Computed properties of NbCo2Pt (Fm-3m)

This crystal was modelled from NbCo2Al (Fm-3m) by replacing Al by Pt.

Structure relaxed by r2SCAN in the program VASP. Also run on that structure: the hybrid HSE06 (VASP) and AM05+SOC (VASP). Relaxed separately: PBEsol (Quantum ESPRESSO).

Computing times, on virtual CPUs of a shared Intel Xeon server
Method | k-points | One run
r2SCAN (VASP) | 11×11×11 | not given
r2SCAN (GPAW) | 11×11×11 | 2.6 min on 8 CPUs
PBEsol (Quantum ESPRESSO) | 11×11×11 | not given
AM05+SOC (VASP) | 11×11×11 | not given
LAK (VASP) | 11×11×11 | not given
TM (VASP) | 11×11×11 | not given
HSE06 (VASP) | 10×10×10 | not given
PBEsol+DMFT (w2dynamics) | 18×18×18 | not given
One run is the wall time to compute the 4-atom cell from scratch, at fixed geometry with those k-points, plus any analysis of its bands, orbitals and charges, which differs between methods. HSE06 (VASP) takes its exact exchange from every second k-point along each axis. DMFT's k-points and times are for primitive cells, which can have fewer atoms, and one run covers its bands and all the iterations of its loop.

A machine-learned potential finds that this structure, once disturbed, distorts and gains at least 161 meV per atom. r2SCAN tends to overstate a metal's moments. The Fermi velocity is from interpolated bands, which at times puts it 10 to 20% too low. HSE06 tends to make a metal's bands too wide and its moments too large, so a GGA is often nearer to measurement. The density of states is a broadened average over interpolated bands, and can be 20% or more from the value at the Fermi level itself. Bulk NbCo2Pt was computed with parallel spins. At its relaxed geometry under PBEsol, the lower of two antiparallel starts ends within 15 meV per magnetic atom, so the true order is left open. That test may not hold for r2SCAN, which finds much larger moments.

Property | r2SCAN | HSE06 | PBEsol | AM05+SOC
Formation energy (eV/atom) | −0.214 | n/a | −0.152 | n/a
Spin moment per atom (μB) | 0.89 | 0.94 | 0.20 | 0.21
Volume per atom (Å³) | 13.91 | n/a | 12.98 | n/a
Density of states at E_F (states/eV per atom) | 0.86 | 0.37 | 1.35 | 1.52
Mean Fermi velocity (10⁵ m/s) | 3.6 | n/a | 2.1 | n/a

It has no band gap in r2SCAN, and the states at the Fermi level are mainly Co d and Pt d. It has none in HSE06 either. Dynamical mean-field theory (PBEsol+DMFT in w2dynamics; U = 7.3 eV and J = 0.88 eV on Co d; U = 3 eV and J = 0.48 eV on Nb d) describes the paramagnet at 600 K. Such results depend on U and J. The paramagnet is a Fermi liquid. It has a mass enhancement of 2.2 and unscreened d moments of up to 0.7 μB.

At 0 K, the machine-learned potential PET-OMat-S finds it unstable against strain.

{"space_group": "Fm-3m (No. 225)", "abc_angstrom": [6.06, 6.06, 6.06], "angles": [90, 90, 90], "sites": [["Pt", "4b", 0, 0, 0.5], ["Co", "8c", 0.25, 0.25, 0.25], ["Nb", "4a", 0, 0, 0]]}